Relaxed structures: Rb2ScAgCl6

In Rb2ScAgCl6, every Sc atom was replaced by As or Lu. Each began in the structure of Rb2ScAgCl6, and the atoms and the lattice relaxed within its symmetry.

Rb2ScAgCl6 (Fm-3m), relaxed in HSE06 (VASP):
{"group": "Fm-3m", "cell": {"a": 10.443}, "sites": [["Ag", "4a", 0, 0, 0], ["Cl", "24e", 0, 0, 0.2619], ["Rb", "8c", 0.25, 0.25, 0.25], ["Sc", "4b", 0, 0, 0.5]]}

Rb2ScAgCl6 (Fm-3m), relaxed in PBEsol (VASP):
{"group": "Fm-3m", "cell": {"a": 10.237}, "sites": [["Ag", "4a", 0, 0, 0], ["Cl", "24e", 0, 0, 0.2589], ["Rb", "8c", 0.25, 0.25, 0.25], ["Sc", "4b", 0, 0, 0.5]]}

Rb2ScAgCl6 (Fm-3m), relaxed in r2SCAN (VASP):
{"group": "Fm-3m", "cell": {"a": 10.357}, "sites": [["Ag", "4a", 0, 0, 0], ["Cl", "24e", 0, 0, 0.26], ["Rb", "8c", 0.25, 0.25, 0.25], ["Sc", "4b", 0, 0, 0.5]]}

Rb2ScAgCl6 (Fm-3m), relaxed in vdW-DF-cx (Quantum ESPRESSO):
{"group": "Fm-3m", "cell": {"a": 10.289}, "sites": [["Ag", "4a", 0, 0, 0], ["Cl", "24e", 0, 0, 0.2595], ["Rb", "8c", 0.25, 0.25, 0.25], ["Sc", "4b", 0, 0, 0.5]]}

Rb2ScAgCl6 (Fm-3m), relaxed in rSCAN (VASP):
{"group": "Fm-3m", "cell": {"a": 10.336}, "sites": [["Ag", "4a", 0, 0, 0], ["Cl", "24e", 0, 0, 0.2599], ["Rb", "8c", 0.25, 0.25, 0.25], ["Sc", "4b", 0, 0, 0.5]]}

Rb2ScAgCl6 (Fm-3m), relaxed in TM (VASP):
{"group": "Fm-3m", "cell": {"a": 10.278}, "sites": [["Ag", "4a", 0, 0, 0], ["Cl", "24e", 0, 0, 0.2589], ["Rb", "8c", 0.25, 0.25, 0.25], ["Sc", "4b", 0, 0, 0.5]]}

Rb2ScAgCl6 (Fm-3m), relaxed in SCAN0 (VASP):
{"group": "Fm-3m", "cell": {"a": 10.326}, "sites": [["Ag", "4a", 0, 0, 0], ["Cl", "24e", 0, 0, 0.2606], ["Rb", "8c", 0.25, 0.25, 0.25], ["Sc", "4b", 0, 0, 0.5]]}

Rb2AsAgCl6 (Fm-3m), unstable to distortion according to a learned potential, relaxed in HSE06 (VASP):
{"group": "Fm-3m", "cell": {"a": 10.39}, "sites": [["Ag", "4a", 0, 0, 0], ["As", "4b", 0, 0, 0.5], ["Cl", "24e", 0, 0, 0.2607], ["Rb", "8c", 0.25, 0.25, 0.25]]}

Rb2AsAgCl6 (Fm-3m), unstable to distortion according to a learned potential, relaxed in PBEsol (VASP):
{"group": "Fm-3m", "cell": {"a": 10.207}, "sites": [["Ag", "4a", 0, 0, 0], ["As", "4b", 0, 0, 0.5], ["Cl", "24e", 0, 0, 0.2565], ["Rb", "8c", 0.25, 0.25, 0.25]]}

Rb2AsAgCl6 (Fm-3m), unstable to distortion according to a learned potential, relaxed in r2SCAN (VASP):
{"group": "Fm-3m", "cell": {"a": 10.315}, "sites": [["Ag", "4a", 0, 0, 0], ["As", "4b", 0, 0, 0.5], ["Cl", "24e", 0, 0, 0.258], ["Rb", "8c", 0.25, 0.25, 0.25]]}

Rb2AsAgCl6 (Fm-3m), unstable to distortion according to a learned potential, relaxed in vdW-DF-cx (Quantum ESPRESSO):
{"group": "Fm-3m", "cell": {"a": 10.262}, "sites": [["Ag", "4a", 0, 0, 0], ["As", "4b", 0, 0, 0.5], ["Cl", "24e", 0, 0, 0.2568], ["Rb", "8c", 0.25, 0.25, 0.25]]}

Rb2AsAgCl6 (Fm-3m), unstable to distortion according to a learned potential, relaxed in rSCAN (VASP):
{"group": "Fm-3m", "cell": {"a": 10.3}, "sites": [["Ag", "4a", 0, 0, 0], ["As", "4b", 0, 0, 0.5], ["Cl", "24e", 0, 0, 0.2579], ["Rb", "8c", 0.25, 0.25, 0.25]]}

Rb2AsAgCl6 (Fm-3m), unstable to distortion according to a learned potential, relaxed in TM (VASP):
{"group": "Fm-3m", "cell": {"a": 10.232}, "sites": [["Ag", "4a", 0, 0, 0], ["As", "4b", 0, 0, 0.5], ["Cl", "24e", 0, 0, 0.2572], ["Rb", "8c", 0.25, 0.25, 0.25]]}

Rb2AsAgCl6 (Fm-3m), unstable to distortion according to a learned potential, relaxed in SCAN0 (VASP):
{"group": "Fm-3m", "cell": {"a": 10.276}, "sites": [["Ag", "4a", 0, 0, 0], ["As", "4b", 0, 0, 0.5], ["Cl", "24e", 0, 0, 0.2596], ["Rb", "8c", 0.25, 0.25, 0.25]]}

Rb2LuAgCl6 (Fm-3m), unstable to distortion according to a learned potential, relaxed in HSE06 (VASP):
{"group": "Fm-3m", "cell": {"a": 10.636}, "sites": [["Ag", "4a", 0, 0, 0], ["Cl", "24e", 0, 0, 0.2572], ["Lu", "4b", 0, 0, 0.5], ["Rb", "8c", 0.25, 0.25, 0.25]]}

Rb2LuAgCl6 (Fm-3m), unstable to distortion according to a learned potential, relaxed in PBEsol (VASP):
{"group": "Fm-3m", "cell": {"a": 10.419}, "sites": [["Ag", "4a", 0, 0, 0], ["Cl", "24e", 0, 0, 0.2549], ["Lu", "4b", 0, 0, 0.5], ["Rb", "8c", 0.25, 0.25, 0.25]]}

Rb2LuAgCl6 (Fm-3m), unstable to distortion according to a learned potential, relaxed in r2SCAN (VASP):
{"group": "Fm-3m", "cell": {"a": 10.536}, "sites": [["Ag", "4a", 0, 0, 0], ["Cl", "24e", 0, 0, 0.256], ["Lu", "4b", 0, 0, 0.5], ["Rb", "8c", 0.25, 0.25, 0.25]]}

Rb2LuAgCl6 (Fm-3m), unstable to distortion according to a learned potential, relaxed in rSCAN (VASP):
{"group": "Fm-3m", "cell": {"a": 10.52}, "sites": [["Ag", "4a", 0, 0, 0], ["Cl", "24e", 0, 0, 0.256], ["Lu", "4b", 0, 0, 0.5], ["Rb", "8c", 0.25, 0.25, 0.25]]}

Rb2LuAgCl6 (Fm-3m), unstable to distortion according to a learned potential, relaxed in TM (VASP):
{"group": "Fm-3m", "cell": {"a": 10.445}, "sites": [["Ag", "4a", 0, 0, 0], ["Cl", "24e", 0, 0, 0.2551], ["Lu", "4b", 0, 0, 0.5], ["Rb", "8c", 0.25, 0.25, 0.25]]}

Rb2LuAgCl6 (Fm-3m), unstable to distortion according to a learned potential, relaxed in SCAN0 (VASP):
{"group": "Fm-3m", "cell": {"a": 10.494}, "sites": [["Ag", "4a", 0, 0, 0], ["Cl", "24e", 0, 0, 0.2562], ["Lu", "4b", 0, 0, 0.5], ["Rb", "8c", 0.25, 0.25, 0.25]]}

Rb2AsAgCl6 (Fm-3m), held on the lattice of Rb2ScAgCl6, relaxed in HSE06 (VASP):
{"group": "Fm-3m", "cell": {"a": 10.443}, "sites": [["Ag", "4a", 0, 0, 0], ["As", "4b", 0, 0, 0.5], ["Cl", "24e", 0, 0, 0.2613], ["Rb", "8c", 0.25, 0.25, 0.25]]}

Rb2AsAgCl6 (Fm-3m), held on the lattice of Rb2ScAgCl6, relaxed in PBEsol (VASP):
{"group": "Fm-3m", "cell": {"a": 10.237}, "sites": [["Ag", "4a", 0, 0, 0], ["As", "4b", 0, 0, 0.5], ["Cl", "24e", 0, 0, 0.2567], ["Rb", "8c", 0.25, 0.25, 0.25]]}

Rb2AsAgCl6 (Fm-3m), held on the lattice of Rb2ScAgCl6, relaxed in r2SCAN (VASP):
{"group": "Fm-3m", "cell": {"a": 10.357}, "sites": [["Ag", "4a", 0, 0, 0], ["As", "4b", 0, 0, 0.5], ["Cl", "24e", 0, 0, 0.2584], ["Rb", "8c", 0.25, 0.25, 0.25]]}

Rb2AsAgCl6 (Fm-3m), held on the lattice of Rb2ScAgCl6, relaxed in rSCAN (VASP):
{"group": "Fm-3m", "cell": {"a": 10.336}, "sites": [["Ag", "4a", 0, 0, 0], ["As", "4b", 0, 0, 0.5], ["Cl", "24e", 0, 0, 0.2582], ["Rb", "8c", 0.25, 0.25, 0.25]]}

Rb2AsAgCl6 (Fm-3m), held on the lattice of Rb2ScAgCl6, relaxed in TM (VASP):
{"group": "Fm-3m", "cell": {"a": 10.277}, "sites": [["Ag", "4a", 0, 0, 0], ["As", "4b", 0, 0, 0.5], ["Cl", "24e", 0, 0, 0.2576], ["Rb", "8c", 0.25, 0.25, 0.25]]}

Rb2AsAgCl6 (Fm-3m), held on the lattice of Rb2ScAgCl6, relaxed in SCAN0 (VASP):
{"group": "Fm-3m", "cell": {"a": 10.325}, "sites": [["Ag", "4a", 0, 0, 0], ["As", "4b", 0, 0, 0.5], ["Cl", "24e", 0, 0, 0.26], ["Rb", "8c", 0.25, 0.25, 0.25]]}
